Relaxed structures: Ta12IrRh3

In Ta12IrRh3, every Ir atom was replaced by Co, Ni or Sn. Each began in the structure of Ta12IrRh3, and the atoms and the lattice relaxed within its symmetry.

Ta12CoRh3 (Fm-3), relaxed in PBEsol (VASP):
{"group": "Fm-3", "cell": {"a": 10.181}, "sites": [["Co", "4a", 0, 0, 0], ["Rh", "4b", 0, 0, 0.5], ["Rh", "8c", 0.25, 0.25, 0.25], ["Ta", "48h", 0, 0.2476, 0.1247]]}

Ta12NiRh3 (Fm-3), relaxed in PBEsol (VASP):
{"group": "Fm-3", "cell": {"a": 10.188}, "sites": [["Ni", "4a", 0, 0, 0], ["Rh", "4b", 0, 0, 0.5], ["Rh", "8c", 0.25, 0.25, 0.25], ["Ta", "48h", 0, 0.2485, 0.1248]]}

Ta12SnRh3 (Fm-3), relaxed in PBEsol (VASP):
{"group": "Fm-3", "cell": {"a": 10.301}, "sites": [["Rh", "4b", 0, 0, 0.5], ["Rh", "8c", 0.25, 0.25, 0.25], ["Sn", "4a", 0, 0, 0], ["Ta", "48h", 0, 0.2453, 0.3736]]}
